Computed properties of InYAl2N4 (I-4)

This crystal was modelled from InGaAl2N4 (I-4; itself made from InAlN2 by substitution) by replacing Ga by Y.

How was it computed?
PBEsol: plane-wave DFT (VASP), gave the structure
PBE0@PBE: hybrid DFT (GPAW), at the PBEsol geometry
PET-MAD-S 1.6: machine-learned potential, relaxed for itself

Computing times, on virtual CPUs of a shared server
Method | k-points | One run
PBEsol (VASP) | 7×7×7 | not given
mBJ (VASP) | 7×7×7 | not given
PBE0@PBE (GPAW) | 4×4×4 | 5.1 min on 2 CPUs
PET-MAD-S 1.6 | n/a | under 1 s on 1 CPU
One run is the wall time to compute the 8-atom cell from scratch, at fixed geometry with those k-points, plus any analysis of its bands, orbitals and charges, which differs between methods.

The PBE0@PBE k-mesh misses a band edge, which was reached by a step of 0.09 eV along the PBEsol bands. For the thermal conductivity, force constants were fitted to randomly displaced supercells, with k-meshes of their own, for the phonons' Boltzmann equation with three-phonon, four-phonon and isotope scattering. The crystal is perfect, ordered and at its 0 K volume, and conduction by electrons is left out. With PBEsol, half of 51 measured crystals came within a fifth and nine in ten within a factor of 1.7, not counting the softest and most anharmonic, for which no value is given. A random alloy can conduct several times less than an ordered one. A learned potential lacks long-range dipole forces, and is typically 10 to 25% from DFT.

What does the calculation predict?
Property | PBEsol | PBE0@PBE | PET-MAD-S 1.6
Band gap (eV) | 1.79 | 3.67 | n/a
Formation energy (eV/atom) | −1.086 | n/a | −1.198
Volume per atom (Å³) | 13.18 | n/a | 13.26
Mean lattice thermal conductivity at 300 K (W/(m K)) | 21.1 | n/a | 20.9

In PBEsol the gap is indirect; the valence edge is mainly N p.

What is known of its stability?
At 0 K, PBEsol finds no imaginary vibration at the zone centre.

Where are the atoms?
The crystal is tetragonal, I-4 (No. 82), with a = 4.829 Å, c = 9.041 Å. Its sites are N 8g (0.197, 0.245, 0.127); Al 2c (0, 1/2, 1/4), 2a (0, 0, 0); Y 2b (0, 0, 1/2); In 2d (1/2, 0, 1/4).